Relaxed structures: FeCuSi

In FeCuSi, every Si atom was replaced by Ge or Sn. Each began in the structure of FeCuSi, and the atoms and the lattice relaxed within its symmetry.

FeCuSi (Cmcm), spin-polarized, relaxed in HSE06:
{"group": "Cmcm", "cell": {"a": 4.192, "b": 6.83, "c": 5.186}, "sites": [["Cu", "4c", 0, 0.3396, 0.75], ["Fe", "4a", 0, 0, 0], ["Si", "4c", 0, 0.3207, 0.25]]}

FeCuGe (Cmcm), spin-polarized, relaxed in r2SCAN:
{"group": "Cmcm", "cell": {"a": 4.24, "b": 7.0, "c": 5.194}, "sites": [["Cu", "4c", 0, 0.3373, 0.75], ["Fe", "4a", 0, 0, 0], ["Ge", "4c", 0, 0.3251, 0.25]]}

FeCuGe (Cmcm), spin-polarized, relaxed in HSE06:
{"group": "Cmcm", "cell": {"a": 4.327, "b": 7.016, "c": 5.355}, "sites": [["Cu", "4c", 0, 0.3349, 0.75], ["Fe", "4a", 0, 0, 0], ["Ge", "4c", 0, 0.3248, 0.25]]}

FeCuSn (Cmcm), spin-polarized, relaxed in r2SCAN:
{"group": "Cmcm", "cell": {"a": 4.525, "b": 7.446, "c": 5.402}, "sites": [["Cu", "4c", 0, 0.3155, 0.75], ["Fe", "4a", 0, 0, 0], ["Sn", "4c", 0, 0.3429, 0.25]]}

FeCuSn (Cmcm), spin-polarized, relaxed in HSE06:
{"group": "Cmcm", "cell": {"a": 4.613, "b": 7.527, "c": 5.516}, "sites": [["Cu", "4c", 0, 0.3055, 0.75], ["Fe", "4a", 0, 0, 0], ["Sn", "4c", 0, 0.3509, 0.25]]}

FeCuGe (Cmcm), held on the lattice of FeCuSi, spin-polarized, relaxed in PBEsol:
{"group": "Cmcm", "cell": {"a": 3.934, "b": 6.813, "c": 4.976}, "sites": [["Cu", "4c", 0, 0.3342, 0.75], ["Fe", "4a", 0, 0, 0], ["Ge", "4c", 0, 0.3328, 0.25]]}
